Trigonal Pb3Si from first principles

This crystal was modelled from Ge3Si (P3m1; itself made from Ge by substitution) by replacing Ge by Pb.

Structure relaxed by PBEsol in the program VASP. Relaxed separately: r2SCAN (VASP) and rVV10 (Quantum ESPRESSO).

Computing times, on virtual CPUs of a shared server
Method | k-points | One run
PBEsol (VASP) | 11×11×6 | not given
rVV10 (Quantum ESPRESSO) | 11×11×6 | 3.1 min on 8 CPUs
r2SCAN (VASP) | 11×11×6 | not given
One run is the wall time to compute the 4-atom cell from scratch, at fixed geometry with those k-points, plus any analysis of its bands, orbitals and charges, which differs between methods.

A machine-learned potential finds that this structure, once disturbed, distorts and gains at least 60 meV per atom. The density of states is a broadened average over interpolated bands, and can be 20% or more from the value at the Fermi level itself. The Fermi velocity is from interpolated bands, which at times puts it 10 to 20% too low.

The crystal is trigonal (P3m1). Its primitive cell in extended XYZ format, in Å:
4
Lattice="4.5254 0 0 -2.2627 3.9191 0 0 0 7.8612" pbc="T T T"
Si 0 0 0.501
Pb 2.263 1.306 4.52
Pb 0 0 3.165
Pb 2.263 1.306 7.537

Formation energy (eV/atom): PBEsol gives 0.454, r2SCAN gives 0.389, rVV10 gives 0.456
Volume per atom (Å³): PBEsol gives 34.86, r2SCAN gives 35.76, rVV10 gives 37.16
Density of states at E_F (states/eV per atom): PBEsol gives 0.41, r2SCAN gives 0.32, rVV10 gives 0.49
Mean Fermi velocity (10⁵ m/s): PBEsol gives 5.0, r2SCAN gives 4.2, rVV10 gives 5.3

It has no band gap in PBEsol. With 14×14×7 k-points in place of 11×11×6, PBEsol gives a mean Fermi velocity of 5.4 × 10⁵ m/s. The machine-learned potential SevenNet-l3i5 has no result, as it relaxes the crystal to another structure.

At 0 K, local-orbital PBE+D3 in the program CP2K finds no imaginary vibration at the zone centre. In PBEsol it is unstable against its elements.